Relaxed structures: MnFe3Co2Ni2

Biaxial strain was applied to MnFe3Co2Ni2 in the (001) plane. Positive strain is tensile. Indices refer to the conventional cell of the ordered crystal (Fmmm). On the tetragonal axes of the simpler crystal in which Mn and Fe aren't told apart, (001) is of the type {100}. The atoms and the rest of the lattice relaxed, so that the only stress is the imposed one.

MnFe3Co2Ni2 (Fmmm), -1% biaxial strain in the (001) plane, spin-polarized, relaxed in PBE (GPAW):
{"group": "Fmmm", "cell": {"a": 6.103, "b": 7.696, "c": 7.904}, "sites": [["Co", "8d", 0.25, 0, 0.25], ["Fe", "4b", 0, 0, 0.5], ["Fe", "8c", 0, 0.25, 0.25], ["Mn", "4a", 0, 0, 0], ["Ni", "8e", 0.25, 0.25, 0]]}

MnFe3Co2Ni2 (Fmmm), +1% biaxial strain in the (001) plane, spin-polarized, relaxed in PBE (GPAW):
{"group": "Fmmm", "cell": {"a": 6.226, "b": 7.754, "c": 7.852}, "sites": [["Co", "8e", 0.25, 0.25, 0], ["Fe", "4b", 0, 0, 0.5], ["Fe", "8c", 0, 0.25, 0.25], ["Mn", "4a", 0, 0, 0], ["Ni", "8d", 0.25, 0, 0.25]]}

MnFe3Co2Ni2 (Fmmm), +2% biaxial strain in the (001) plane, spin-polarized, relaxed in PBE (GPAW):
{"group": "Fmmm", "cell": {"a": 6.288, "b": 7.681, "c": 7.929}, "sites": [["Co", "8e", 0.25, 0.25, 0], ["Fe", "4b", 0, 0, 0.5], ["Fe", "8c", 0, 0.25, 0.25], ["Mn", "4a", 0, 0, 0], ["Ni", "8d", 0.25, 0, 0.25]]}

MnFe3Co2Ni2 (Fmmm), +2% biaxial strain in the (001) plane, other dimensions held, spin-polarized, relaxed in PBE (GPAW):
{"group": "Fmmm", "cell": {"a": 6.288, "b": 7.829, "c": 7.929}, "sites": [["Co", "8e", 0.25, 0.25, 0], ["Fe", "4b", 0, 0, 0.5], ["Fe", "8c", 0, 0.25, 0.25], ["Mn", "4a", 0, 0, 0], ["Ni", "8d", 0.25, 0, 0.25]]}
